Crystal record: ZrTaTi2Si4 (Pmm2)

The starting structure is that of TiSi (Pmm2), with 1/4 of the Ti replaced by Zr and 1/4 of the Ti replaced by Ta in one ordered arrangement.

The geometry is from PBEsol (VASP, 450 eV cutoff) under symmetry constraints. Values from the machine-learned potential PET-OMat-S follow a separate relaxation.

Computing times, on virtual CPUs of a shared server
Method | k-points | One run
PBEsol (VASP) | 10×5×8 | 2.7 min on 1 CPU
revTPSS (VASP) | 10×5×8 | 3.2 min on 4 CPUs
PET-OMat-S | n/a | under 1 s on 1 CPU
One run is the wall time to compute the 8-atom cell from scratch, at fixed geometry with those k-points, plus any analysis of its bands, orbitals and charges, which differs between methods.

A machine-learned potential finds that this structure, once disturbed, distorts and gains at least 276 meV per atom. The density of states is a broadened average over interpolated bands, and can be 20% or more from the value at the Fermi level itself.

The crystal is orthorhombic (Pmm2). Its primitive cell in extended XYZ format, in Å:
8
Lattice="3.647 0 0 0 7.4716 0 0 0 4.5445" pbc="T T T"
Si 0 5.542 2.413
Si 0 1.93 2.413
Si 1.823 1.975 0.385
Si 1.823 5.497 0.385
Ti 0 3.736 0.303
Ti 1.823 3.736 2.636
Zr 0 0 0.054
Ta 1.823 0 2.344

Property | Method and value
Formation energy (eV/atom) | PBEsol gives −0.511, PET-OMat-S gives −0.446
Volume per atom (Å³) | PBEsol gives 15.48, PET-OMat-S gives 16.02
Density of states at E_F (states/eV per atom) | PBEsol gives 0.57

It has no band gap in PBEsol.

At 0 K, PET-OMat-S finds it unstable against strain. RevTPSS in the program VASP relaxes the crystal into a higher symmetry, or very nearly so.